Relaxed structures: MgZnO2

In MgZnO2, every Mg atom was replaced by Ca, Cu, Cd or Sn. Each began in the structure of MgZnO2, and the atoms and the lattice relaxed within its symmetry.

MgZnO2 (R3m), relaxed in PBE (SIESTA):
{"group": "R3m", "cell": {"a": 3.281, "c": 15.965}, "sites": [["Mg", "3a", 0, 0, 0.0014], ["O", "3a", 0, 0, 0.3739], ["O", "3a", 0, 0, 0.8756], ["Zn", "3a", 0, 0, 0.4991]]}

CuZnO2 (R3m), relaxed in PBEsol (VASP):
{"group": "R3m", "cell": {"a": 3.188, "c": 15.67}, "sites": [["Cu", "3a", 0, 0, 0.9975], ["O", "3a", 0, 0, 0.1259], ["O", "3a", 0, 0, 0.6269], ["Zn", "3a", 0, 0, 0.4996]]}

SnZnO2 (R3m), unstable to distortion according to a learned potential, relaxed in PBEsol (VASP):
{"group": "R3m", "cell": {"a": 3.287, "c": 19.018}, "sites": [["O", "3a", 0, 0, 0.1418], ["O", "3a", 0, 0, 0.6075], ["Sn", "3a", 0, 0, 0.0026], ["Zn", "3a", 0, 0, 0.4981]]}

SnZnO2 (R3m), unstable to distortion according to a learned potential, relaxed in PBE (SIESTA):
{"group": "R3m", "cell": {"a": 3.365, "c": 19.376}, "sites": [["O", "3a", 0, 0, 0.3924], ["O", "3a", 0, 0, 0.8582], ["Sn", "3a", 0, 0, 0.9978], ["Zn", "3a", 0, 0, 0.5016]]}

CdZnO2 (R3m), held on the lattice of MgZnO2, relaxed in PBEsol (VASP):
{"group": "R3m", "cell": {"a": 3.234, "c": 15.708}, "sites": [["Cd", "3a", 0, 0, 0.0037], ["O", "3a", 0, 0, 0.1367], ["O", "3a", 0, 0, 0.6139], ["Zn", "3a", 0, 0, 0.4957]]}
